Relaxed structures: NbO

The amount of P in NbO was varied, by putting it in place of one O atom in cells of 48, 24 and 12 atoms. In each cell the atoms and the lattice relaxed.

NbO (Pm-3m), relaxed in revTPSS (VASP):
{"group": "Pm-3m", "cell": {"a": 4.217}, "sites": [["Nb", "3c", 0, 0.5, 0.5], ["O", "3d", 0, 0, 0.5]]}

P substituting for O in NbO (Pm-3m), 4.17% P, relaxed in r2SCAN (our DFT code):
{"group": "P4mm", "cell": {"a": 8.517, "c": 8.441}, "sites": [["Nb", "4d", 0.2502, 0.2502, 0.499], ["Nb", "4d", 0.2505, 0.2505, 0.9967], ["Nb", "4e", 0, 0.2506, 0.7536], ["Nb", "4e", 0, 0.2646, 0.2584], ["Nb", "4f", 0.2501, 0.5, 0.7524], ["Nb", "4f", 0.2523, 0.5, 0.2518], ["O", "1a", 0, 0, 0.7534], ["O", "1b", 0.5, 0.5, 0.2478], ["O", "1b", 0.5, 0.5, 0.7504], ["O", "2c", 0, 0.5, 0.2441], ["O", "2c", 0, 0.5, 0.7487], ["O", "4e", 0, 0.2568, 0.5058], ["O", "4e", 0, 0.2663, 0.9978], ["O", "4f", 0.2525, 0.5, 0.5027], ["O", "4f", 0.2537, 0.5, 0.0018], ["P", "1a", 0, 0, 0.1993]]}

P substituting for O in NbO (Pm-3m), 4.17% P, relaxed in PBEsol (our DFT code):
{"group": "P4mm", "cell": {"a": 8.46, "c": 8.387}, "sites": [["Nb", "4d", 0.2501, 0.2501, 0.5], ["Nb", "4d", 0.2506, 0.2506, 0.9983], ["Nb", "4e", 0, 0.2504, 0.7533], ["Nb", "4e", 0, 0.2639, 0.2581], ["Nb", "4f", 0.2502, 0.5, 0.752], ["Nb", "4f", 0.2523, 0.5, 0.2517], ["O", "1a", 0, 0, 0.755], ["O", "1b", 0.5, 0.5, 0.248], ["O", "1b", 0.5, 0.5, 0.7512], ["O", "2c", 0, 0.5, 0.2442], ["O", "2c", 0, 0.5, 0.7495], ["O", "4e", 0, 0.2555, 0.5055], ["O", "4e", 0, 0.2666, 0.9979], ["O", "4f", 0.2519, 0.5, 0.5025], ["O", "4f", 0.2534, 0.5, 0.0015], ["P", "1a", 0, 0, 0.1913]]}

P substituting for O in NbO (Pm-3m), 4.17% P, relaxed in HSE06 (our DFT code):
{"group": "P4mm", "cell": {"a": 8.473, "c": 8.404}, "sites": [["Nb", "4d", 0.2501, 0.2501, 0.4991], ["Nb", "4d", 0.2505, 0.2505, 0.9965], ["Nb", "4e", 0, 0.251, 0.7539], ["Nb", "4e", 0, 0.2646, 0.2589], ["Nb", "4f", 0.2501, 0.5, 0.7528], ["Nb", "4f", 0.252, 0.5, 0.252], ["O", "1a", 0, 0, 0.7529], ["O", "1b", 0.5, 0.5, 0.2486], ["O", "1b", 0.5, 0.5, 0.75], ["O", "2c", 0, 0.5, 0.2452], ["O", "2c", 0, 0.5, 0.748], ["O", "4e", 0, 0.2568, 0.5056], ["O", "4e", 0, 0.2671, 0.9975], ["O", "4f", 0.2525, 0.5, 0.5025], ["O", "4f", 0.2539, 0.5, 0.0018], ["P", "1a", 0, 0, 0.195]]}

P substituting for O in NbO (Pm-3m), 8.33% P, relaxed in r2SCAN (our DFT code):
{"group": "I4/mmm", "cell": {"a": 8.639, "c": 8.408}, "sites": [["Nb", "8f", 0.25, 0.25, 0.25], ["Nb", "8i", 0, 0.2468, 0], ["Nb", "8j", 0, 0.2672, 0.5], ["O", "2a", 0, 0, 0], ["O", "4c", 0, 0.5, 0], ["O", "16n", 0, 0.2577, 0.2474], ["P", "2b", 0, 0, 0.5]]}

P substituting for O in NbO (Pm-3m), 8.33% P, relaxed in PBEsol (our DFT code):
{"group": "I4/mmm", "cell": {"a": 8.585, "c": 8.353}, "sites": [["Nb", "8f", 0.25, 0.25, 0.25], ["Nb", "8i", 0, 0.2465, 0], ["Nb", "8j", 0, 0.2672, 0.5], ["O", "2a", 0, 0, 0], ["O", "4c", 0, 0.5, 0], ["O", "16n", 0, 0.2574, 0.2475], ["P", "2b", 0, 0, 0.5]]}

P substituting for O in NbO (Pm-3m), 8.33% P, relaxed in HSE06 (our DFT code):
{"group": "I4/mmm", "cell": {"a": 8.595, "c": 8.368}, "sites": [["Nb", "8f", 0.25, 0.25, 0.25], ["Nb", "8i", 0, 0.2471, 0], ["Nb", "8j", 0, 0.2676, 0.5], ["O", "2a", 0, 0, 0], ["O", "4c", 0, 0.5, 0], ["O", "16n", 0, 0.2576, 0.2475], ["P", "2b", 0, 0, 0.5]]}

P substituting for O in NbO (Pm-3m), 16.7% P, relaxed in r2SCAN (our DFT code):
{"group": "I4/mmm", "cell": {"a": 6.242, "c": 8.399}, "sites": [["Nb", "4d", 0, 0.5, 0.25], ["Nb", "8h", 0.2352, 0.2352, 0.5], ["O", "2b", 0, 0, 0.5], ["O", "8f", 0.25, 0.25, 0.25], ["P", "2a", 0, 0, 0]]}

P substituting for O in NbO (Pm-3m), 16.7% P, relaxed in PBEsol (our DFT code):
{"group": "I4/mmm", "cell": {"a": 6.204, "c": 8.343}, "sites": [["Nb", "4d", 0, 0.5, 0.25], ["Nb", "8h", 0.235, 0.235, 0.5], ["O", "2b", 0, 0, 0.5], ["O", "8f", 0.25, 0.25, 0.25], ["P", "2a", 0, 0, 0]]}

P substituting for O in NbO (Pm-3m), 16.7% P, relaxed in WC (Quantum ESPRESSO):
{"group": "I4/mmm", "cell": {"a": 6.215, "c": 8.359}, "sites": [["Nb", "4d", 0, 0.5, 0.25], ["Nb", "8h", 0.2351, 0.2351, 0.5], ["O", "2b", 0, 0, 0.5], ["O", "8f", 0.25, 0.25, 0.25], ["P", "2a", 0, 0, 0]]}

P substituting for O in NbO (Pm-3m), 16.7% P, relaxed in revTPSS (VASP):
{"group": "I4/mmm", "cell": {"a": 6.234, "c": 8.397}, "sites": [["Nb", "4d", 0, 0.5, 0.25], ["Nb", "8h", 0.2356, 0.2356, 0.5], ["O", "2b", 0, 0, 0.5], ["O", "8f", 0.25, 0.25, 0.25], ["P", "2a", 0, 0, 0]]}

P substituting for O in NbO (Pm-3m), 16.7% P, relaxed in HSE06 (our DFT code):
{"group": "I4/mmm", "cell": {"a": 6.21, "c": 8.36}, "sites": [["Nb", "4d", 0, 0.5, 0.25], ["Nb", "8h", 0.235, 0.235, 0.5], ["O", "2b", 0, 0, 0.5], ["O", "8f", 0.25, 0.25, 0.25], ["P", "2a", 0, 0, 0]]}
